Relaxed structures: InGa2N2Sb

Biaxial strain was applied to InGa2N2Sb in the (001) plane. Positive strain is tensile. Indices refer to the conventional cell of the ordered crystal (Imm2). The atoms and the rest of the lattice relaxed, so that the only stress is the imposed one.

InGa2N2Sb (Imm2), -2% biaxial strain in the (001) plane, relaxed in PBEsol (VASP):
{"group": "Imm2", "cell": {"a": 3.122, "b": 11.929, "c": 5.346}, "sites": [["Ga", "4d", 0, 0.2107, 0.9544], ["In", "2b", 0, 0.5, 0.166], ["N", "4d", 0, 0.3017, 0.2485], ["Sb", "2a", 0, 0, 0.1783]]}

InGa2N2Sb (Imm2), -1% biaxial strain in the (001) plane, relaxed in PBEsol (VASP):
{"group": "Imm2", "cell": {"a": 3.154, "b": 12.051, "c": 5.303}, "sites": [["Ga", "4d", 0, 0.2107, 0.954], ["In", "2b", 0, 0.5, 0.1663], ["N", "4d", 0, 0.3016, 0.2494], ["Sb", "2a", 0, 0, 0.1771]]}

InGa2N2Sb (Imm2), +1% biaxial strain in the (001) plane, relaxed in PBEsol (VASP):
{"group": "Imm2", "cell": {"a": 3.217, "b": 12.294, "c": 5.22}, "sites": [["Ga", "4d", 0, 0.2106, 0.9534], ["In", "2b", 0, 0.5, 0.1661], ["N", "4d", 0, 0.3016, 0.2512], ["Sb", "2a", 0, 0, 0.1747]]}

InGa2N2Sb (Imm2), +2% biaxial strain in the (001) plane, relaxed in PBEsol (VASP):
{"group": "Imm2", "cell": {"a": 3.249, "b": 12.416, "c": 5.178}, "sites": [["Ga", "4d", 0, 0.2105, 0.0468], ["In", "2b", 0, 0.5, 0.8341], ["N", "4d", 0, 0.3016, 0.748], ["Sb", "2a", 0, 0, 0.8264]]}

InGa2N2Sb (Imm2), +2% biaxial strain in the (001) plane, other dimensions held, relaxed in PBEsol (VASP):
{"group": "Imm2", "cell": {"a": 3.249, "b": 12.416, "c": 5.262}, "sites": [["Ga", "4d", 0, 0.2115, 0.0474], ["In", "2b", 0, 0.5, 0.8336], ["N", "4d", 0, 0.3, 0.7471], ["Sb", "2a", 0, 0, 0.8275]]}
